Relaxed structures: Sn3S2Se3Te

In a sheet of Sn3S2Se3Te, one Se atom in 9 (site 2 of 3) was replaced by P, Cl or As. All runs used one cell of 27 atoms, in which the atoms and the in-plane lattice relaxed.

A sheet of Sn3S2Se3Te, relaxed in PBE (VASP):
27
Lattice="2.1916 -11.3568 0 8.7349 7.5755 0 0 0 16.5288" pbc="T T F"
Te 9.464 -2.1 6.496
Te 8.733 1.685 6.496
Te 8.003 5.471 6.496
S 3.741 -7.131 6.944
S 3.011 -3.346 6.944
S 2.28 0.44 6.944
S 6.501 -4.635 6.986
S 5.771 -0.85 6.986
S 5.04 2.936 6.986
Sn 2.973 -9.243 8.349
Sn 2.242 -5.457 8.349
Sn 1.512 -1.672 8.349
Sn 5.82 -6.73 8.431
Sn 8.687 -4.214 8.381
Sn 5.089 -2.944 8.431
Sn 7.956 -0.428 8.381
Sn 4.359 0.841 8.431
Sn 7.226 3.358 8.381
Se 10.92 -3.783 9.925
Se 10.189 0.003 9.925
Se 9.458 3.789 9.925
Se 5.08 -8.836 10.026
Se 4.349 -5.051 10.026
Se 7.292 -2.519 10.004
Se 3.619 -1.265 10.026
Se 6.562 1.266 10.004
Se 5.831 5.052 10.004

P substituting for Se (site 2 of 3) in a sheet of Sn3S2Se3Te, 1 in 9, relaxed in PBE (VASP):
27
Lattice="2.1601 -11.1936 0 8.768 7.4973 0 0 0 16.5288" pbc="T T F"
Te 9.478 -2.041 6.52
Te 8.742 1.683 6.462
Te 8.021 5.422 6.462
S 3.712 -6.963 6.831
S 2.295 0.382 6.831
S 3.035 -3.284 6.903
S 5.154 2.93 6.933
S 6.523 -4.564 7.056
S 5.797 -0.799 7.056
Sn 3.05 -9.087 8.315
Sn 2.252 -5.381 8.283
Sn 1.528 -1.63 8.283
Sn 5.769 -6.696 8.44
Sn 4.303 0.9 8.44
Sn 7.202 3.325 8.448
Sn 8.662 -4.147 8.493
Sn 5.065 -2.893 8.477
Sn 7.937 -0.39 8.493
P 5.054 -8.7 9.916
Se 1.441 -7.45 9.902
Se 0.006 -0.011 9.902
Se 9.482 3.765 9.867
Se 4.298 -4.974 10.035
Se 3.579 -1.246 10.035
Se 7.275 -2.466 10.091
Se 6.56 1.279 10.076
Se 5.845 4.985 10.076

Cl substituting for Se (site 2 of 3) in a sheet of Sn3S2Se3Te, 1 in 9, relaxed in PBE (VASP):
27
Lattice="2.2023 -11.4119 0 8.7303 7.6032 0 0 0 16.5288" pbc="T T F"
Te 9.46 -2.12 6.438
Te 8.745 1.701 6.524
Te 8.016 5.479 6.524
S 6.492 -4.634 6.92
S 5.77 -0.89 6.92
S 3.759 -7.216 7.01
S 2.996 -3.367 6.975
S 2.273 0.489 7.01
S 4.984 2.935 7.039
Sn 2.884 -9.308 8.304
Sn 8.708 -4.231 8.35
Sn 7.976 -0.44 8.35
Sn 5.865 -6.656 8.351
Sn 2.231 -5.476 8.408
Sn 5.091 -2.963 8.417
Sn 1.502 -1.695 8.408
Sn 4.436 0.753 8.351
Sn 7.239 3.37 8.413
Se 2.214 -11.379 9.949
Se 1.491 -7.634 9.949
Cl 5.075 -8.885 9.979
Se 7.993 -6.332 10.003
Se 4.386 -5.098 10.031
Se 0.743 -3.802 10
Se 7.296 -2.538 9.971
Se 3.643 -1.244 10.031
Se 6.531 1.243 10.003

As substituting for Se (site 2 of 3) in a sheet of Sn3S2Se3Te, 1 in 9, relaxed in PBE (VASP) (doubtful):
27
Lattice="2.1689 -11.2389 0 8.7686 7.5209 0 0 0 16.5288" pbc="T T F"
Te 9.475 -2.057 6.517
Te 8.745 1.692 6.47
Te 8.024 5.43 6.47
S 3.713 -6.994 6.838
S 2.29 0.38 6.838
S 3.035 -3.3 6.91
S 5.143 2.935 6.931
S 6.526 -4.586 7.042
S 5.797 -0.808 7.042
Sn 3.031 -9.13 8.303
Sn 2.254 -5.401 8.296
Sn 1.528 -1.641 8.296
Sn 5.785 -6.704 8.422
Sn 4.321 0.882 8.422
Sn 7.209 3.334 8.437
Sn 8.682 -4.171 8.47
Sn 5.072 -2.907 8.469
Sn 7.952 -0.391 8.47
Se 10.211 0.041 9.906
Se 9.484 3.773 9.875
Se 8.77 7.507 9.906
As 5.062 -8.738 10.042
Se 4.309 -4.984 10.033
Se 3.591 -1.263 10.033
Se 7.289 -2.479 10.064
Se 6.576 1.276 10.062
Se 5.855 5.009 10.062
